Relaxed structures: NbVMo4

Biaxial strain was applied to NbVMo4 in the (001) plane. Positive strain is tensile. Indices refer to the conventional cell of the ordered crystal (P21/m). On the hexagonal axes of the simpler crystal in which Nb and V aren't told apart, (001) is of the type {10-10}. The atoms and the rest of the lattice relaxed, so that the only stress is the imposed one.

NbVMo4 (P21/m), relaxed in r2SCAN:
{"group": "P2_1/m", "cell": {"a": 2.733, "b": 4.437, "c": 15.398, "beta": 90.14}, "sites": [["Mo", "2e", 0.3276, 0.25, 0.7163], ["Mo", "2e", 0.3328, 0.75, 0.96], ["Mo", "2e", 0.3413, 0.75, 0.4572], ["Mo", "2e", 0.3465, 0.25, 0.2009], ["Nb", "2e", 0.0069, 0.25, 0.3709], ["V", "2e", 0.0069, 0.75, 0.121]]}

NbVMo4 (P21/m), relaxed in PBEsol:
{"group": "P2_1/m", "cell": {"a": 2.712, "b": 4.407, "c": 15.302, "beta": 90.16}, "sites": [["Mo", "2e", 0.3279, 0.25, 0.7161], ["Mo", "2e", 0.3323, 0.75, 0.96], ["Mo", "2e", 0.3401, 0.75, 0.4572], ["Mo", "2e", 0.3447, 0.25, 0.2011], ["Nb", "2e", 0.0062, 0.25, 0.3711], ["V", "2e", 0.0065, 0.75, 0.1211]]}

NbVMo4 (P21/m), relaxed in HSE06:
{"group": "P2_1/m", "cell": {"a": 2.72, "b": 4.415, "c": 15.302, "beta": 90.0}, "sites": [["Mo", "2e", 0.3277, 0.75, 0.2834], ["Mo", "2e", 0.3313, 0.25, 0.0399], ["Mo", "2e", 0.3427, 0.25, 0.5427], ["Mo", "2e", 0.3468, 0.75, 0.7993], ["Nb", "2e", 0.0072, 0.75, 0.6292], ["V", "2e", 0.0063, 0.25, 0.8792]]}

NbVMo4 (P21/m), -1.2% biaxial strain in the (001) plane, relaxed in r2SCAN:
{"group": "P2_1/m", "cell": {"a": 2.7, "b": 4.384, "c": 15.599, "beta": 90.57}, "sites": [["Mo", "2e", 0.3266, 0.25, 0.7168], ["Mo", "2e", 0.3326, 0.75, 0.9599], ["Mo", "2e", 0.3417, 0.75, 0.4574], ["Mo", "2e", 0.3479, 0.25, 0.2004], ["Nb", "2e", 0.008, 0.25, 0.3706], ["V", "2e", 0.0086, 0.75, 0.1205]]}

NbVMo4 (P21/m), -1.2% biaxial strain in the (001) plane, relaxed in PBEsol:
{"group": "P2_1/m", "cell": {"a": 2.679, "b": 4.354, "c": 15.487, "beta": 90.49}, "sites": [["Mo", "2e", 0.3274, 0.25, 0.7164], ["Mo", "2e", 0.3323, 0.75, 0.9599], ["Mo", "2e", 0.3403, 0.75, 0.4574], ["Mo", "2e", 0.3455, 0.25, 0.2007], ["Nb", "2e", 0.007, 0.25, 0.3708], ["V", "2e", 0.0076, 0.75, 0.1208]]}

NbVMo4 (P21/m), -1.2% biaxial strain in the (001) plane, relaxed in HSE06:
{"group": "P2_1/m", "cell": {"a": 2.687, "b": 4.362, "c": 15.523, "beta": 90.53}, "sites": [["Mo", "2e", 0.327, 0.25, 0.7172], ["Mo", "2e", 0.3314, 0.75, 0.9599], ["Mo", "2e", 0.3431, 0.75, 0.4575], ["Mo", "2e", 0.3483, 0.25, 0.2001], ["Nb", "2e", 0.0082, 0.25, 0.3704], ["V", "2e", 0.0084, 0.75, 0.1203]]}

NbVMo4 (P21/m), +1.2% biaxial strain in the (001) plane, relaxed in r2SCAN:
{"group": "P2_1/m", "cell": {"a": 2.766, "b": 4.491, "c": 15.228, "beta": 90.17}, "sites": [["Mo", "2e", 0.3289, 0.75, 0.284], ["Mo", "2e", 0.333, 0.25, 0.0398], ["Mo", "2e", 0.3408, 0.25, 0.5429], ["Mo", "2e", 0.3451, 0.75, 0.7988], ["Nb", "2e", 0.006, 0.75, 0.6288], ["V", "2e", 0.0053, 0.25, 0.8788]]}

NbVMo4 (P21/m), +1.2% biaxial strain in the (001) plane, relaxed in PBEsol:
{"group": "P2_1/m", "cell": {"a": 2.744, "b": 4.46, "c": 15.135, "beta": 90.12}, "sites": [["Mo", "2e", 0.3287, 0.75, 0.2842], ["Mo", "2e", 0.3324, 0.25, 0.0398], ["Mo", "2e", 0.3399, 0.25, 0.5429], ["Mo", "2e", 0.3437, 0.75, 0.7986], ["Nb", "2e", 0.0053, 0.75, 0.6287], ["V", "2e", 0.0053, 0.25, 0.8787]]}

NbVMo4 (P21/m), +1.2% biaxial strain in the (001) plane, relaxed in HSE06:
{"group": "P2_1/m", "cell": {"a": 2.752, "b": 4.468, "c": 15.133, "beta": 90.36}, "sites": [["Mo", "2e", 0.3284, 0.75, 0.2837], ["Mo", "2e", 0.3314, 0.25, 0.0397], ["Mo", "2e", 0.3429, 0.25, 0.5429], ["Mo", "2e", 0.3457, 0.75, 0.799], ["Nb", "2e", 0.0063, 0.75, 0.629], ["V", "2e", 0.0051, 0.25, 0.8789]]}

NbVMo4 (P21/m), +2.4% biaxial strain in the (001) plane, relaxed in r2SCAN:
{"group": "P2_1/m", "cell": {"a": 2.798, "b": 4.544, "c": 15.076, "beta": 90.39}, "sites": [["Mo", "2e", 0.3306, 0.75, 0.2842], ["Mo", "2e", 0.3332, 0.25, 0.0396], ["Mo", "2e", 0.3404, 0.25, 0.543], ["Mo", "2e", 0.3435, 0.75, 0.7985], ["Nb", "2e", 0.0048, 0.75, 0.6286], ["V", "2e", 0.0037, 0.25, 0.8785]]}

NbVMo4 (P21/m), +2.4% biaxial strain in the (001) plane, relaxed in PBEsol:
{"group": "P2_1/m", "cell": {"a": 2.777, "b": 4.513, "c": 14.98, "beta": 90.36}, "sites": [["Mo", "2e", 0.3301, 0.75, 0.2844], ["Mo", "2e", 0.3325, 0.25, 0.0395], ["Mo", "2e", 0.3395, 0.25, 0.5431], ["Mo", "2e", 0.3423, 0.75, 0.7984], ["Nb", "2e", 0.0043, 0.75, 0.6285], ["V", "2e", 0.0038, 0.25, 0.8785]]}

NbVMo4 (P21/m), +2.4% biaxial strain in the (001) plane, relaxed in HSE06:
{"group": "P2_1/m", "cell": {"a": 2.785, "b": 4.521, "c": 14.982, "beta": 90.57}, "sites": [["Mo", "2e", 0.3299, 0.75, 0.2839], ["Mo", "2e", 0.3315, 0.25, 0.0395], ["Mo", "2e", 0.3427, 0.25, 0.543], ["Mo", "2e", 0.3443, 0.75, 0.7987], ["Nb", "2e", 0.0052, 0.75, 0.6288], ["V", "2e", 0.0036, 0.25, 0.8786]]}

NbVMo4 (P21/m), +2.4% biaxial strain in the (001) plane, other dimensions held, relaxed in r2SCAN:
{"group": "P2_1/m", "cell": {"a": 2.798, "b": 4.544, "c": 15.398, "beta": 90.14}, "sites": [["Mo", "2e", 0.3291, 0.25, 0.7161], ["Mo", "2e", 0.3336, 0.75, 0.9602], ["Mo", "2e", 0.3416, 0.75, 0.4571], ["Mo", "2e", 0.3463, 0.25, 0.2012], ["Nb", "2e", 0.0064, 0.25, 0.3711], ["V", "2e", 0.0056, 0.75, 0.1212]]}

NbVMo4 (P21/m), +2.4% biaxial strain in the (001) plane, other dimensions held, relaxed in PBEsol:
{"group": "P2_1/m", "cell": {"a": 2.777, "b": 4.513, "c": 15.302, "beta": 90.16}, "sites": [["Mo", "2e", 0.3287, 0.25, 0.7158], ["Mo", "2e", 0.333, 0.75, 0.9602], ["Mo", "2e", 0.3406, 0.75, 0.4571], ["Mo", "2e", 0.345, 0.25, 0.2013], ["Nb", "2e", 0.0059, 0.25, 0.3712], ["V", "2e", 0.0057, 0.75, 0.1213]]}

NbVMo4 (P21/m), +2.4% biaxial strain in the (001) plane, other dimensions held, relaxed in HSE06:
{"group": "P2_1/m", "cell": {"a": 2.785, "b": 4.521, "c": 15.301, "beta": 90.0}, "sites": [["Mo", "2e", 0.3281, 0.75, 0.2835], ["Mo", "2e", 0.3317, 0.25, 0.0397], ["Mo", "2e", 0.344, 0.25, 0.5428], ["Mo", "2e", 0.3473, 0.75, 0.7991], ["Nb", "2e", 0.0071, 0.75, 0.6291], ["V", "2e", 0.0057, 0.25, 0.879]]}
